MgIr2Sn2 (P-3m1)

The starting structure is a calculated one from the Alexandria database (agm005939470).

How was it computed?
We optimised the atoms and lattice with plane-wave r2SCAN in our DFT code, keeping the symmetry. For comparison we relaxed it with the hybrid HSE06 (our DFT code).

Computing times, on virtual CPUs of a shared AMD EPYC server
Method | k-points | One run
r2SCAN (our DFT code) | 10×10×7 | 40 s on 1 CPU
r2SCAN+SOC (our DFT code) | 10×10×7 | 94 s on 1 CPU
HSE06 (our DFT code) | 8×8×6 | 47 s on 4 CPUs
One run is the wall time to compute the 5-atom cell from scratch, at fixed geometry with those k-points, plus any analysis of its bands, orbitals and charges, which differs between methods.

The plasma energy is the unscreened one, from the bands' slopes on the Fermi surface, which was sampled on a fine grid of its own, and not on the k-mesh. It is not the plasmon's energy, which is shifted by transitions between bands. Among metals that have been measured, Drude fits to optical data mostly come within 10% of such values for simple and noble metals. They are up to about 40% lower for transition metals and their compounds, and lower still for strongly correlated ones. The mean over directions is a root mean square. Spin-orbit coupling can matter with Ir: in tests on metals with 5d elements, it lowered the plasma energy by 5% typically and 17% at most. The resistivity is only the part that phonons cause in a perfect, ordered crystal, by the Boltzmann equation with harmonic phonons and no thermal expansion. In tests, half of 74 compounds measured 1.1 to 2 times r2SCAN's value, or 1.2 to 2.1 times PBEsol's, in part from their defects. A quarter measured more, carbides often several times as much, and a few about a third less than was computed. Spin-orbit coupling is left out, and can matter with Ir: in tests with Ta, W, Re, Ir and Pt, leaving it out put the resistivity 4 to 36% low. The mean over directions is the inverse of the mean conductivity, and is near a polycrystal's value. HSE06 tends to make a metal's bands too wide and its moments too large, so a GGA is often nearer to measurement.

Where are the atoms?
The crystal is trigonal (P-3m1). Its primitive cell in POSCAR format:
MgIr2Sn2
1.0
4.4718 0 0
-2.2359 3.8726 0
0 0 5.4284
Mg Sn Ir
1 2 2
Direct
0 0 0
0.3333 0.6667 0.6658
0.6667 0.3333 0.3342
0.3333 0.6667 0.1734
0.6667 0.3333 0.8266

What does the calculation predict?
Property | r2SCAN | HSE06
Formation energy (eV/atom) | −0.346 | −0.418
Volume per atom (Å³) | 18.80 | 18.63
Resistivity from phonons at 300 K (mean over directions), in μΩ cm | 14.2 | n/a
Drude plasma energy (mean over directions), in eV | 5.23 | n/a

It has no band gap in r2SCAN. It has none in HSE06 either. Local-orbital vdW-DF2 in the program SIESTA disagrees on the volume per atom, giving 21.43 Å³.

What is known of its stability?
At 0 K, r2SCAN finds no imaginary vibration in a supercell of 160 atoms.